Relaxed structures: TaC

Biaxial strain was applied to TaC in the (110) plane. Positive strain is tensile. The atoms and the rest of the lattice relaxed, so that the only stress is the imposed one.

TaC (Fm-3m), relaxed in N12 (VASP):
{"group": "Fm-3m", "cell": {"a": 4.409}, "sites": [["C", "4b", 0, 0, 0.5], ["Ta", "4a", 0, 0, 0]]}

TaC (Fm-3m), relaxed in HSE03+SOC (our DFT code):
{"group": "Fm-3m", "cell": {"a": 4.449}, "sites": [["C", "4b", 0, 0, 0.5], ["Ta", "4a", 0, 0, 0]]}

TaC (Fm-3m), -1.6% biaxial strain in the (110) plane, relaxed in r2SCAN (our DFT code):
{"group": "Immm", "cell": {"a": 3.105, "b": 3.191, "c": 4.391}, "sites": [["C", "2c", 0, 0, 0.5], ["Ta", "2a", 0, 0, 0]]}

TaC (Fm-3m), -1.6% biaxial strain in the (110) plane, relaxed in PBEsol (our DFT code):
{"group": "Immm", "cell": {"a": 3.089, "b": 3.175, "c": 4.369}, "sites": [["C", "2c", 0, 0, 0.5], ["Ta", "2a", 0, 0, 0]]}

TaC (Fm-3m), -1.6% biaxial strain in the (110) plane, relaxed in N12 (VASP):
{"group": "Immm", "cell": {"a": 3.068, "b": 3.153, "c": 4.339}, "sites": [["C", "2c", 0, 0, 0.5], ["Ta", "2a", 0, 0, 0]]}

TaC (Fm-3m), -1.6% biaxial strain in the (110) plane, relaxed in HSE06 (our DFT code):
{"group": "Immm", "cell": {"a": 3.096, "b": 3.179, "c": 4.378}, "sites": [["C", "2c", 0, 0, 0.5], ["Ta", "2a", 0, 0, 0]]}

TaC (Fm-3m), -1.6% biaxial strain in the (110) plane, relaxed in HSE03+SOC (our DFT code):
{"group": "Immm", "cell": {"a": 3.096, "b": 3.179, "c": 4.378}, "sites": [["C", "2c", 0, 0, 0.5], ["Ta", "2a", 0, 0, 0]]}

TaC (Fm-3m), -1.6% biaxial strain in the (110) plane, relaxed in rev-vdW-DF2 (CP2K):
{"group": "Immm", "cell": {"a": 3.099, "b": 3.184, "c": 4.383}, "sites": [["C", "2c", 0, 0, 0.5], ["Ta", "2a", 0, 0, 0]]}

TaC (Fm-3m), -0.8% biaxial strain in the (110) plane, relaxed in r2SCAN (our DFT code):
{"group": "Immm", "cell": {"a": 3.13, "b": 3.173, "c": 4.427}, "sites": [["C", "2c", 0, 0, 0.5], ["Ta", "2a", 0, 0, 0]]}

TaC (Fm-3m), -0.8% biaxial strain in the (110) plane, relaxed in PBEsol (our DFT code):
{"group": "Immm", "cell": {"a": 3.114, "b": 3.157, "c": 4.404}, "sites": [["C", "2c", 0, 0, 0.5], ["Ta", "2a", 0, 0, 0]]}

TaC (Fm-3m), -0.8% biaxial strain in the (110) plane, relaxed in N12 (VASP):
{"group": "Immm", "cell": {"a": 3.093, "b": 3.136, "c": 4.374}, "sites": [["C", "2c", 0, 0, 0.5], ["Ta", "2a", 0, 0, 0]]}

TaC (Fm-3m), -0.8% biaxial strain in the (110) plane, relaxed in HSE06 (our DFT code):
{"group": "Immm", "cell": {"a": 3.121, "b": 3.162, "c": 4.413}, "sites": [["C", "2c", 0, 0, 0.5], ["Ta", "2a", 0, 0, 0]]}

TaC (Fm-3m), -0.8% biaxial strain in the (110) plane, relaxed in HSE03+SOC (our DFT code):
{"group": "Immm", "cell": {"a": 3.121, "b": 3.163, "c": 4.414}, "sites": [["C", "2c", 0, 0, 0.5], ["Ta", "2a", 0, 0, 0]]}

TaC (Fm-3m), -0.8% biaxial strain in the (110) plane, relaxed in rev-vdW-DF2 (CP2K):
{"group": "Immm", "cell": {"a": 3.124, "b": 3.167, "c": 4.419}, "sites": [["C", "2c", 0, 0, 0.5], ["Ta", "2a", 0, 0, 0]]}

TaC (Fm-3m), +0.8% biaxial strain in the (110) plane, relaxed in r2SCAN (our DFT code):
{"group": "Immm", "cell": {"a": 3.138, "b": 3.181, "c": 4.498}, "sites": [["C", "2c", 0, 0, 0.5], ["Ta", "2a", 0, 0, 0]]}

TaC (Fm-3m), +0.8% biaxial strain in the (110) plane, relaxed in PBEsol (our DFT code):
{"group": "Immm", "cell": {"a": 3.123, "b": 3.165, "c": 4.475}, "sites": [["C", "2c", 0, 0, 0.5], ["Ta", "2a", 0, 0, 0]]}

TaC (Fm-3m), +0.8% biaxial strain in the (110) plane, relaxed in N12 (VASP):
{"group": "Immm", "cell": {"a": 3.101, "b": 3.143, "c": 4.445}, "sites": [["C", "2c", 0, 0, 0.5], ["Ta", "2a", 0, 0, 0]]}

TaC (Fm-3m), +0.8% biaxial strain in the (110) plane, relaxed in HSE06 (our DFT code):
{"group": "Immm", "cell": {"a": 3.13, "b": 3.171, "c": 4.485}, "sites": [["C", "2c", 0, 0, 0.5], ["Ta", "2a", 0, 0, 0]]}

TaC (Fm-3m), +0.8% biaxial strain in the (110) plane, relaxed in HSE03+SOC (our DFT code):
{"group": "Immm", "cell": {"a": 3.131, "b": 3.171, "c": 4.485}, "sites": [["C", "2c", 0, 0, 0.5], ["Ta", "2a", 0, 0, 0]]}

TaC (Fm-3m), +0.8% biaxial strain in the (110) plane, relaxed in rev-vdW-DF2 (CP2K):
{"group": "Immm", "cell": {"a": 3.133, "b": 3.175, "c": 4.49}, "sites": [["C", "2c", 0, 0, 0.5], ["Ta", "2a", 0, 0, 0]]}

TaC (Fm-3m), +1.6% biaxial strain in the (110) plane, relaxed in r2SCAN (our DFT code):
{"group": "Immm", "cell": {"a": 3.123, "b": 3.206, "c": 4.534}, "sites": [["C", "2c", 0, 0, 0.5], ["Ta", "2a", 0, 0, 0]]}

TaC (Fm-3m), +1.6% biaxial strain in the (110) plane, relaxed in PBEsol (our DFT code):
{"group": "Immm", "cell": {"a": 3.107, "b": 3.19, "c": 4.511}, "sites": [["C", "2c", 0, 0, 0.5], ["Ta", "2a", 0, 0, 0]]}

TaC (Fm-3m), +1.6% biaxial strain in the (110) plane, relaxed in N12 (VASP):
{"group": "Immm", "cell": {"a": 3.086, "b": 3.168, "c": 4.48}, "sites": [["C", "2c", 0, 0, 0.5], ["Ta", "2a", 0, 0, 0]]}

TaC (Fm-3m), +1.6% biaxial strain in the (110) plane, relaxed in r2SCAN+SOC (our DFT code):
{"group": "Immm", "cell": {"a": 3.122, "b": 3.204, "c": 4.532}, "sites": [["C", "2c", 0, 0, 0.5], ["Ta", "2a", 0, 0, 0]]}

TaC (Fm-3m), +1.6% biaxial strain in the (110) plane, relaxed in HSE06 (our DFT code):
{"group": "Immm", "cell": {"a": 3.116, "b": 3.196, "c": 4.52}, "sites": [["C", "2c", 0, 0, 0.5], ["Ta", "2a", 0, 0, 0]]}

TaC (Fm-3m), +1.6% biaxial strain in the (110) plane, relaxed in HSE03+SOC (our DFT code):
{"group": "Immm", "cell": {"a": 3.117, "b": 3.197, "c": 4.521}, "sites": [["C", "2c", 0, 0, 0.5], ["Ta", "2a", 0, 0, 0]]}

TaC (Fm-3m), +1.6% biaxial strain in the (110) plane, relaxed in rev-vdW-DF2 (CP2K):
{"group": "Immm", "cell": {"a": 3.118, "b": 3.2, "c": 4.526}, "sites": [["C", "2c", 0, 0, 0.5], ["Ta", "2a", 0, 0, 0]]}

TaC (Fm-3m), +1.6% biaxial strain in the (110) plane, other dimensions held, relaxed in r2SCAN (our DFT code):
{"group": "Immm", "cell": {"a": 3.155, "b": 3.206, "c": 4.534}, "sites": [["C", "2c", 0, 0, 0.5], ["Ta", "2a", 0, 0, 0]]}

TaC (Fm-3m), +1.6% biaxial strain in the (110) plane, other dimensions held, relaxed in PBEsol (our DFT code):
{"group": "Immm", "cell": {"a": 3.139, "b": 3.19, "c": 4.511}, "sites": [["C", "2c", 0, 0, 0.5], ["Ta", "2a", 0, 0, 0]]}

TaC (Fm-3m), +1.6% biaxial strain in the (110) plane, other dimensions held, relaxed in N12 (VASP):
{"group": "Immm", "cell": {"a": 3.118, "b": 3.168, "c": 4.48}, "sites": [["C", "2c", 0, 0, 0.5], ["Ta", "2a", 0, 0, 0]]}

TaC (Fm-3m), +1.6% biaxial strain in the (110) plane, other dimensions held, relaxed in HSE06 (our DFT code):
{"group": "Immm", "cell": {"a": 3.146, "b": 3.196, "c": 4.52}, "sites": [["C", "2c", 0, 0, 0.5], ["Ta", "2a", 0, 0, 0]]}

TaC (Fm-3m), +1.6% biaxial strain in the (110) plane, other dimensions held, relaxed in HSE03+SOC (our DFT code):
{"group": "Immm", "cell": {"a": 3.146, "b": 3.197, "c": 4.521}, "sites": [["C", "2c", 0, 0, 0.5], ["Ta", "2a", 0, 0, 0]]}

TaC (Fm-3m), +1.6% biaxial strain in the (110) plane, other dimensions held, relaxed in rev-vdW-DF2 (CP2K):
{"group": "Immm", "cell": {"a": 3.15, "b": 3.2, "c": 4.526}, "sites": [["C", "2c", 0, 0, 0.5], ["Ta", "2a", 0, 0, 0]]}
